Crystal record: Pd9AgBi2 (P4/mmm)

The starting structure is a calculated one from the Alexandria database (agm005862866).

How was it computed?
Structure relaxed by r2SCAN in our DFT code. Relaxed separately: the hybrid HSE06 (our DFT code), PBEsol (our DFT code) and r2SCAN+SOC (our DFT code).

Computing times, on virtual CPUs of a shared AMD EPYC server
Method | k-points | One run
r2SCAN (our DFT code) | 8×8×3 | 77 s on 1 CPU
r2SCAN (VASP) | 8×8×3 | not given
PBEsol (our DFT code) | 8×8×3 | 45 s on 1 CPU
r2SCAN-L (VASP) | 8×8×3 | not given
r2SCAN+SOC (our DFT code) | 8×8×3 | 83 s on 2 CPUs
HSE06 (our DFT code) | 8×8×3 | 44 s on 8 CPUs
One run is the wall time to compute the 12-atom cell from scratch, at fixed geometry with those k-points, plus any analysis of its bands, orbitals and charges, which differs between methods.

HSE06 tends to make a metal's bands too wide and its moments too large, so a GGA is often nearer to measurement. The density of states is a broadened average over interpolated bands, and can be 20% or more from the value at the Fermi level itself. The k-mesh alone can make changes of about 3% in the density of states, so its trend here is hardly resolved.

Where are the atoms?
The crystal is tetragonal (P4/mmm). Its primitive cell in POSCAR format:
Pd9AgBi2
1.0
4.056 0 0
0 4.056 0
0 0 12.1202
Pd Ag Bi
9 1 2
Direct
0 0 0
0 0.5 0.5
0.5 0 0.5
0 0 0.3354
0 0 0.6646
0 0.5 0.1609
0 0.5 0.8391
0.5 0 0.1609
0.5 0 0.8391
0.5 0.5 0
0.5 0.5 0.3222
0.5 0.5 0.6778

What does the calculation predict?
Property | Method and value
Formation energy (eV/atom) | r2SCAN gives −0.192, HSE06 gives −0.343, PBEsol gives −0.194, r2SCAN+SOC gives −0.151
Volume per atom (Å³) | r2SCAN gives 16.62, HSE06 gives 16.57, PBEsol gives 16.19, r2SCAN+SOC gives 16.62
Bulk modulus (GPa) | PBEsol gives 162
Density of states within 0.4 eV of E_F (states/eV per atom) | r2SCAN gives 0.60, HSE06 gives 0.37, PBEsol gives 0.65, r2SCAN+SOC gives 0.62
Shear modulus (GPa) | PBEsol gives 47
Debye temperature from elasticity (K) | PBEsol gives 256
Highest phonon at Γ (cm⁻¹) | PBEsol gives 197

It has no band gap in r2SCAN, and the states at the Fermi level are mainly Pd d. It has none in HSE06 either.

What is known of its stability?
At 0 K, PBEsol finds no imaginary vibration at the zone centre.